Computed properties of SrTi2HfO6 (R32)

This crystal was built from SrAl2HfO6 (R32; itself made from LaAlO3 by substitution) by replacing Al by Ti.

How was it computed?
VASP relaxed the cell in PBEsol, with PBE PAW potentials (O, Ti_sv, Sr_sv, Hf_pv), a 520 eV cutoff, Gaussian smearing of 0.1 eV. A copy was also relaxed with the machine-learned potential MACE-MPA-0 and r2SCAN (our DFT code).

Computing times, on virtual CPUs of a shared Intel Xeon (Granite Rapids) server
Method | k-points | One run
PBEsol (VASP) | 7×7×7 | not given
r2SCAN (our DFT code) | 7×7×7 | 2.7 min on 2 CPUs
HSE06 (our DFT code) | 4×4×4 | 2.8 min on 4 CPUs
MACE-MPA-0 | n/a | under 1 s on 1 CPU
One run is the wall time to compute the 10-atom cell from scratch, at fixed geometry with those k-points, plus any analysis of its bands, orbitals and charges, which differs between methods.

A machine-learned potential finds that this structure, once disturbed, distorts and gains at least 79 meV per atom. The density of states is a broadened average over interpolated bands, and can be 20% or more from the value at the Fermi level itself. PBEsol often misses the gap of magnetic compounds like this one. Bulk SrTi2HfO6 was computed with parallel spins. At its relaxed geometry under PBEsol, one antiparallel start ends within 15 meV per magnetic atom, so the true order is left open.

What does the calculation predict?
Method | Formation energy (eV/atom) | Spin moment per atom (μB) | Volume per atom (Å³) | Density of states at E_F (states/eV per atom)
PBEsol | −3.047 | 0.11 | 11.44 | 0.44
MACE-MPA-0 | −3.081 | n/a | 11.76 | n/a
r2SCAN | n/a | 0.19 | n/a | 0.29

It has no band gap in PBEsol, and the states at the Fermi level are mainly Ti d.

What is known of its stability?
At 0 K, MACE-MPA-0 finds it unstable, with imaginary vibration at the zone centre (down to 186i cm⁻¹).

Where are the atoms?
The crystal is trigonal (R32). Its primitive cell in fractional coordinates:
a, b, c = 5.356, 5.356, 5.356 Å; α, β, γ = 62.38°, 62.38°, 62.38°
O 0.6338 0 0.3662
O 0 0.3662 0.6338
O 0.3662 0.6338 0
O 0.9302 0.5 0.0698
O 0.0698 0.9302 0.5
O 0.5 0.0698 0.9302
Ti 0.7572 0.7572 0.7572
Ti 0.2428 0.2428 0.2428
Sr 0.5 0.5 0.5
Hf 0 0 0